Relaxed structures: Bi2Se3

A uniaxial stress strained Bi2Se3 along [11-20]. Positive strain is tensile. The atoms and the rest of the lattice relaxed, so that the only stress is the imposed one.

Bi2Se3 (R-3m), relaxed in optB88-vdW (VASP):
{"group": "R-3m", "cell": {"a": 4.195, "c": 29.055}, "sites": [["Bi", "6c", 0, 0, 0.4002], ["Se", "3a", 0, 0, 0], ["Se", "6c", 0, 0, 0.212]]}

Bi2Se3 (R-3m), -1.2% uniaxial strain along [11-20], relaxed in r2SCAN+D3(BJ) (our DFT code):
{"group": "C2/m", "cell": {"a": 7.198, "b": 4.093, "c": 10.109, "beta": 104.16}, "sites": [["Bi", "4i", 0.1011, 0.5, 0.8021], ["Se", "2a", 0, 0, 0], ["Se", "4i", 0.2144, 0, 0.6429]]}

Bi2Se3 (R-3m), -1.2% uniaxial strain along [11-20], relaxed in rVV10 (our DFT code):
{"group": "C2/m", "cell": {"a": 7.354, "b": 4.182, "c": 10.019, "beta": 104.6}, "sites": [["Bi", "4i", 0.0991, 0.5, 0.7971], ["Se", "2a", 0, 0, 0], ["Se", "4i", 0.2108, 0, 0.6328]]}

Bi2Se3 (R-3m), -1.2% uniaxial strain along [11-20], relaxed in optB88-vdW (VASP):
{"group": "C2/m", "cell": {"a": 7.288, "b": 4.144, "c": 10.052, "beta": 104.43}, "sites": [["Bi", "4i", 0.0999, 0.5, 0.7995], ["Se", "2a", 0, 0, 0], ["Se", "4i", 0.212, 0, 0.6362]]}

Bi2Se3 (R-3m), +1.2% uniaxial strain along [11-20], relaxed in r2SCAN+D3(BJ) (our DFT code):
{"group": "C2/m", "cell": {"a": 7.152, "b": 4.192, "c": 9.981, "beta": 103.37}, "sites": [["Bi", "4i", 0.1005, 0.5, 0.8018], ["Se", "2a", 0, 0, 0], ["Se", "4i", 0.2145, 0, 0.6429]]}

Bi2Se3 (R-3m), +1.2% uniaxial strain along [11-20], relaxed in rVV10 (our DFT code):
{"group": "C2/m", "cell": {"a": 7.309, "b": 4.284, "c": 9.888, "beta": 103.83}, "sites": [["Bi", "4i", 0.0989, 0.5, 0.7966], ["Se", "2a", 0, 0, 0], ["Se", "4i", 0.211, 0, 0.6327]]}

Bi2Se3 (R-3m), +1.2% uniaxial strain along [11-20], relaxed in optB88-vdW (VASP):
{"group": "C2/m", "cell": {"a": 7.242, "b": 4.245, "c": 9.915, "beta": 103.64}, "sites": [["Bi", "4i", 0.0997, 0.5, 0.799], ["Se", "2a", 0, 0, 0], ["Se", "4i", 0.2121, 0, 0.6359]]}

Bi2Se3 (R-3m), +1.2% uniaxial strain along [11-20], relaxed in HSE06+D3(BJ) (our DFT code):
{"group": "C2/m", "cell": {"a": 7.059, "b": 4.138, "c": 9.644, "beta": 103.65}, "sites": [["Bi", "4i", 0.0991, 0.5, 0.7975], ["Se", "2a", 0, 0, 0], ["Se", "4i", 0.2112, 0, 0.6332]]}

Bi2Se3 (R-3m), +2.4% uniaxial strain along [11-20], relaxed in r2SCAN+D3(BJ) (our DFT code):
{"group": "C2/m", "cell": {"a": 7.128, "b": 4.242, "c": 9.915, "beta": 102.95}, "sites": [["Bi", "4i", 0.1004, 0.5, 0.8015], ["Se", "2a", 0, 0, 0], ["Se", "4i", 0.2147, 0, 0.6429]]}

Bi2Se3 (R-3m), +2.4% uniaxial strain along [11-20], relaxed in rVV10 (our DFT code):
{"group": "C2/m", "cell": {"a": 7.285, "b": 4.335, "c": 9.822, "beta": 103.46}, "sites": [["Bi", "4i", 0.0989, 0.5, 0.7964], ["Se", "2a", 0, 0, 0], ["Se", "4i", 0.2111, 0, 0.6326]]}

Bi2Se3 (R-3m), +2.4% uniaxial strain along [11-20], relaxed in optB88-vdW (VASP):
{"group": "C2/m", "cell": {"a": 7.219, "b": 4.295, "c": 9.847, "beta": 103.24}, "sites": [["Bi", "4i", 0.0998, 0.5, 0.7988], ["Se", "2a", 0, 0, 0], ["Se", "4i", 0.2123, 0, 0.6358]]}

Bi2Se3 (R-3m), +2.4% uniaxial strain along [11-20], relaxed in HSE06+D3(BJ) (our DFT code):
{"group": "C2/m", "cell": {"a": 7.035, "b": 4.187, "c": 9.584, "beta": 103.26}, "sites": [["Bi", "4i", 0.0989, 0.5, 0.7973], ["Se", "2a", 0, 0, 0], ["Se", "4i", 0.2111, 0, 0.6333]]}

Bi2Se3 (R-3m), +2.4% uniaxial strain along [11-20], relaxed in LDA (CP2K):
{"group": "C2/m", "cell": {"a": 7.083, "b": 4.214, "c": 9.463, "beta": 103.61}, "sites": [["Bi", "4i", 0.0984, 0.5, 0.7957], ["Se", "2a", 0, 0, 0], ["Se", "4i", 0.2088, 0, 0.6268]]}

Bi2Se3 (R-3m), +2.4% uniaxial strain along [11-20], other dimensions held, relaxed in r2SCAN+D3(BJ) (our DFT code):
{"group": "C2/m", "cell": {"a": 7.175, "b": 4.242, "c": 10.045, "beta": 103.77}, "sites": [["Bi", "4i", 0.0985, 0.5, 0.8032], ["Se", "2a", 0, 0, 0], ["Se", "4i", 0.2111, 0, 0.6464]]}

Bi2Se3 (R-3m), +2.4% uniaxial strain along [11-20], other dimensions held, relaxed in rVV10 (our DFT code):
{"group": "C2/m", "cell": {"a": 7.332, "b": 4.335, "c": 9.953, "beta": 104.21}, "sites": [["Bi", "4i", 0.0974, 0.5, 0.7977], ["Se", "2a", 0, 0, 0], ["Se", "4i", 0.2083, 0, 0.6356]]}

Bi2Se3 (R-3m), +2.4% uniaxial strain along [11-20], other dimensions held, relaxed in optB88-vdW (VASP):
{"group": "C2/m", "cell": {"a": 7.265, "b": 4.295, "c": 9.983, "beta": 104.04}, "sites": [["Bi", "4i", 0.098, 0.5, 0.8004], ["Se", "2a", 0, 0, 0], ["Se", "4i", 0.2091, 0, 0.6393]]}

Bi2Se3 (R-3m), +2.4% uniaxial strain along [11-20], other dimensions held, relaxed in HSE06+D3(BJ) (our DFT code):
{"group": "C2/m", "cell": {"a": 7.083, "b": 4.187, "c": 9.707, "beta": 104.08}, "sites": [["Bi", "4i", 0.0973, 0.5, 0.7986], ["Se", "2a", 0, 0, 0], ["Se", "4i", 0.2081, 0, 0.6364]]}

Bi2Se3 (R-3m), +2.4% uniaxial strain along [11-20], other dimensions held, relaxed in LDA (CP2K):
{"group": "C2/m", "cell": {"a": 7.129, "b": 4.214, "c": 9.585, "beta": 104.35}, "sites": [["Bi", "4i", 0.097, 0.5, 0.797], ["Se", "2a", 0, 0, 0], ["Se", "4i", 0.2062, 0, 0.6299]]}
